Relaxed structures: Mn4Fe8CoNi

In Mn4Fe8CoNi, every Co atom was replaced by Pd or Pt. Each began in the structure of Mn4Fe8CoNi, and the atoms and the lattice relaxed within its symmetry.

Mn4Fe8CoNi (C2), spin-polarized, relaxed in PBEsol (doubtful):
{"group": "C2", "cell": {"a": 4.238, "b": 17.091, "c": 4.237, "beta": 110.23}, "sites": [["Co", "2a", 0, 0.429, 0], ["Fe", "2a", 0, 0.1426, 0], ["Fe", "2a", 0, 0.5723, 0], ["Fe", "2a", 0, 0.7139, 0], ["Fe", "2a", 0, 0.8572, 0], ["Fe", "2b", 0, 0.072, 0.5], ["Fe", "2b", 0, 0.2133, 0.5], ["Fe", "2b", 0, 0.3569, 0.5], ["Fe", "2b", 0, 0.6433, 0.5], ["Mn", "2a", 0, 0.0001, 0], ["Mn", "2a", 0, 0.2857, 0], ["Mn", "2b", 0, 0.5004, 0.5], ["Mn", "2b", 0, 0.7848, 0.5], ["Ni", "2b", 0, 0.9286, 0.5]]}
